Relaxed structures: Sc3AuO

One point defect at a time was put into Sc3AuO: O vacancy; Au vacancy. The perfect cell has 30 atoms. Its lattice was held, and the atoms relaxed.

Sc3AuO (I4/mcm), relaxed in r2SCAN:
{"group": "I4/mcm", "cell": {"a": 6.122, "c": 8.855}, "sites": [["Au", "4b", 0, 0.5, 0.25], ["O", "4c", 0, 0, 0], ["Sc", "4a", 0, 0, 0.25], ["Sc", "8h", 0.1987, 0.3013, 0]]}

Sc3AuO (I4/mcm), relaxed in PBEsol:
{"group": "I4/mcm", "cell": {"a": 6.07, "c": 8.795}, "sites": [["Au", "4b", 0, 0.5, 0.25], ["O", "4c", 0, 0, 0], ["Sc", "4a", 0, 0, 0.25], ["Sc", "8h", 0.2001, 0.2999, 0]]}

A neutral O vacancy in Sc3AuO (I4/mcm), 30-atom cell, relaxed in r2SCAN:
{"group": "I4/m", "cell": {"a": 6.122, "c": 26.565}, "sites": [["Au", "4d", 0, 0.5, 0.25], ["Au", "8g", 0, 0.5, 0.084], ["O", "2b", 0, 0, 0.5], ["O", "4e", 0, 0, 0.1672], ["O", "4e", 0, 0, 0.3332], ["Sc", "4e", 0, 0, 0.0842], ["Sc", "4e", 0, 0, 0.2501], ["Sc", "4e", 0, 0, 0.4161], ["Sc", "8h", 0.1897, 0.6938, 0.5], ["Sc", "16i", 0.1988, 0.3012, 0.3329]]}

A neutral O vacancy in Sc3AuO (I4/mcm), 30-atom cell, relaxed in PBEsol:
{"group": "I4/m", "cell": {"a": 6.07, "c": 26.384}, "sites": [["Au", "4d", 0, 0.5, 0.25], ["Au", "8g", 0, 0.5, 0.084], ["O", "2b", 0, 0, 0.5], ["O", "4e", 0, 0, 0.1673], ["O", "4e", 0, 0, 0.3333], ["Sc", "4e", 0, 0, 0.0843], ["Sc", "4e", 0, 0, 0.2501], ["Sc", "4e", 0, 0, 0.4163], ["Sc", "8h", 0.1911, 0.6946, 0.5], ["Sc", "16i", 0.2004, 0.7004, 0.1671]]}

A neutral Au vacancy in Sc3AuO (I4/mcm), 30-atom cell, relaxed in r2SCAN:
{"group": "I-42m", "cell": {"a": 6.122, "c": 26.565}, "sites": [["Au", "2b", 0, 0, 0.5], ["Au", "4e", 0, 0, 0.166], ["Au", "4e", 0, 0, 0.3315], ["O", "4d", 0, 0.5, 0.25], ["O", "8h", 0, 0.5, 0.0829], ["Sc", "4c", 0, 0.5, 0], ["Sc", "8h", 0, 0.5, 0.1659], ["Sc", "8i", 0.187, 0.187, 0.9197], ["Sc", "8i", 0.1904, 0.1904, 0.5845], ["Sc", "8i", 0.1994, 0.1994, 0.2494]]}

A neutral Au vacancy in Sc3AuO (I4/mcm), 30-atom cell, relaxed in PBEsol:
{"group": "I-42m", "cell": {"a": 6.07, "c": 26.384}, "sites": [["Au", "2a", 0, 0, 0], ["Au", "4e", 0, 0, 0.1684], ["Au", "4e", 0, 0, 0.334], ["O", "4d", 0, 0.5, 0.25], ["O", "8h", 0, 0.5, 0.0829], ["Sc", "4c", 0, 0.5, 0], ["Sc", "8h", 0, 0.5, 0.1661], ["Sc", "8i", 0.1895, 0.1895, 0.4192], ["Sc", "8i", 0.1916, 0.1916, 0.0847], ["Sc", "8i", 0.201, 0.201, 0.7495]]}
